Crystal record: Ta2FeIr3 (Cmmm)

This crystal was built from V2FeIr3 (Cmmm) by replacing V by Ta.

How was it computed?
r2SCAN: meta-GGA DFT (our DFT code), gave the structure
PBEsol: plane-wave DFT (our DFT code), relaxed for itself
PET-OMat-S: machine-learned potential, relaxed for itself
AM05: plane-wave DFT (VASP), at the r2SCAN geometry

Computing times, on virtual CPUs of a shared AMD EPYC server
Method | k-points | One run
r2SCAN (our DFT code) | 11×11×11 | 90 s on 1 CPU
PBEsol (our DFT code) | 11×11×11 | 80 s on 1 CPU
AM05 (VASP) | 11×11×11 | not given
TM (VASP) | 11×11×11 | not given
r2SCAN+rVV10 (our DFT code) | 11×11×11 | 88 s on 1 CPU
PET-OMat-S | n/a | under 1 s on 1 CPU
PBEsol+DMFT (w2dynamics) | 10×10×10 | not given
One run is the wall time to compute the 6-atom cell from scratch, at fixed geometry with those k-points, plus any analysis of its bands, orbitals and charges, which differs between methods. DMFT's k-points and times are for primitive cells, which can have fewer atoms, and one run covers its bands and all the iterations of its loop.

The properties listed below are for a state with no moment on Fe. The density of states is a broadened average over interpolated bands, and can be 20% or more from the value at the Fermi level itself.

Where are the atoms?
The crystal is orthorhombic (Cmmm). Its primitive cell in extended XYZ format, in Å:
6
Lattice="1.9273 -5.9542 0 1.9273 5.9542 0 0 0 3.8185" pbc="T T T"
Ta 1.927 -1.818 0
Ta 1.927 1.818 0
Fe 0 0 0
Ir 1.927 0 1.909
Ir 1.927 -4.01 1.909
Ir 1.927 4.01 1.909

What is known of its stability?
At 0 K, PBEsol finds no imaginary vibration at the zone centre.

What does the calculation predict?
Property | r2SCAN | PBEsol | PET-OMat-S | AM05
Formation energy (eV/atom) | −0.513 | −0.563 | −0.551 | n/a
Volume per atom (Å³) | 14.61 | 14.42 | 14.91 | n/a
Bulk modulus (GPa) | 312 | 317 | 274 | n/a
Density of states at E_F (states/eV per atom) | 0.41 | 0.48 | n/a | 0.49
Shear modulus (GPa) | 144 | 153 | 127 | n/a
Debye temperature from elasticity (K) | 376 | 387 | 354 | n/a
Highest phonon at Γ (cm⁻¹) | n/a | 230 | 218 | n/a

It has no band gap in r2SCAN, and the states at the Fermi level are mainly Fe d and Ir d. The hybrid HSE06 in our DFT code has no result, as its electronic state failed the program's own checks. The hybrid HSE12 in our DFT code has no result, as its electronic state failed the program's own checks. Dynamical mean-field theory (PBEsol+DMFT in w2dynamics; U = 6.6 eV and J = 0.82 eV on Fe d) describes the paramagnet at 600 K. Such results depend on U and J. The paramagnet is a Fermi liquid. It has a mass enhancement of 1.3 and no large unscreened d moment.